Relaxed structures: Ti2CN

One point defect at a time was put into Ti2CN: C vacancy; Ti vacancy (next to 4 C and 2 N); Ti vacancy (next to 3 C and 3 N). The perfect cell has 32 atoms. Its lattice was held, and the atoms relaxed.

Ti2CN (P-1), relaxed in PBEsol:
{"group": "P-1", "cell": {"a": 3.004, "b": 5.201, "c": 5.204, "alpha": 80.35, "beta": 90.0, "gamma": 73.22}, "sites": [["C", "2i", 0.3743, 0.2513, 0.126], ["N", "2i", 0.1238, 0.7522, 0.3764], ["Ti", "1a", 0, 0, 0], ["Ti", "1f", 0.5, 0, 0.5], ["Ti", "2i", 0.2496, 0.5007, 0.7501]]}

A neutral C vacancy in Ti2CN (P-1), 32-atom cell, relaxed in PBEsol:
31
Lattice="4.0715 -1.5019 5.1214 4.9796 4.5057 -0.0027 -0.9081 6.0076 5.1241" pbc="T T T"
Ti 4.931 4.442 0.041
C 3.61 3.002 0.634
Ti 2.3 1.516 1.377
N 0.897 2.996 1.914
N 5.875 4.513 1.908
Ti 4.533 6.021 2.528
Ti 4.531 3.013 2.583
N 3.183 1.495 3.189
N 3.166 4.518 3.197
Ti 1.791 2.996 3.841
Ti 1.893 5.932 3.818
Ti 6.789 4.512 3.85
C 5.436 2.984 4.473
C 0.453 4.526 4.479
C 5.432 6.008 4.474
Ti 4.007 1.567 5.135
Ti 4.086 4.515 5.126
Ti 4.066 7.501 5.112
C 2.714 2.99 5.765
C 7.704 4.511 5.761
C 2.697 6.015 5.773
Ti 6.308 3.002 6.378
Ti 1.348 4.5 6.378
Ti 6.322 6.002 6.424
N 4.97 4.518 7.063
N 4.961 7.499 7.069
Ti 3.583 5.985 7.6
Ti 3.634 3.002 7.707
N 2.27 4.509 8.33
N 7.231 6.003 8.317
Ti 5.943 7.582 8.918

A neutral Ti vacancy (next to 4 C and 2 N) in Ti2CN (P-1), 32-atom cell, relaxed in PBEsol:
{"group": "P-1", "cell": {"a": 6.713, "b": 6.715, "c": 7.948, "alpha": 65.03, "beta": 75.32, "gamma": 72.58}, "sites": [["C", "2i", 0.0974, 0.6464, 0.0337], ["C", "2i", 0.1566, 0.0993, 0.709], ["C", "2i", 0.3405, 0.4037, 0.7822], ["C", "2i", 0.4069, 0.8442, 0.4681], ["N", "2i", 0.0321, 0.2147, 0.343], ["N", "2i", 0.219, 0.5355, 0.4022], ["N", "2i", 0.2938, 0.9633, 0.1007], ["N", "2i", 0.473, 0.2817, 0.1539], ["Ti", "1h", 0.5, 0.5, 0.5], ["Ti", "2i", 0.0576, 0.4327, 0.6913], ["Ti", "2i", 0.1275, 0.8771, 0.3665], ["Ti", "2i", 0.1855, 0.3054, 0.0588], ["Ti", "2i", 0.244, 0.7522, 0.7529], ["Ti", "2i", 0.3137, 0.1866, 0.4332], ["Ti", "2i", 0.3704, 0.6314, 0.121], ["Ti", "2i", 0.4253, 0.062, 0.8145]]}

A neutral Ti vacancy (next to 3 C and 3 N) in Ti2CN (P-1), 32-atom cell, relaxed in PBEsol:
31
Lattice="4.0715 -1.5019 5.1214 4.9796 4.5057 -0.0027 -0.9081 6.0076 5.1241" pbc="T T T"
C 3.604 3.017 0.631
Ti 2.255 1.492 1.324
N 5.848 4.513 1.843
N 0.907 2.982 1.941
Ti 4.577 3.061 2.585
Ti 4.587 5.965 2.59
N 3.235 1.565 3.159
N 3.202 4.51 3.206
Ti 1.798 6.009 3.841
Ti 1.808 2.951 3.853
C 5.416 2.972 4.493
C 0.465 4.505 4.475
C 5.411 6.042 4.501
Ti 4.024 1.464 5.097
Ti 9.003 3.026 5.076
Ti 4.101 4.503 5.121
Ti 4.053 7.532 5.132
C 2.699 2.985 5.765
C 7.701 4.505 5.816
C 2.695 6.012 5.779
Ti 6.345 3.017 6.375
Ti 1.346 4.533 6.433
Ti 6.352 5.973 6.391
N 4.972 4.5 7.041
N 4.958 7.53 7.062
Ti 3.627 2.97 7.678
Ti 3.551 6.022 7.704
N 2.334 4.443 8.266
N 7.249 6.007 8.321
Ti 5.847 7.56 8.958
C 4.513 6.01 9.588
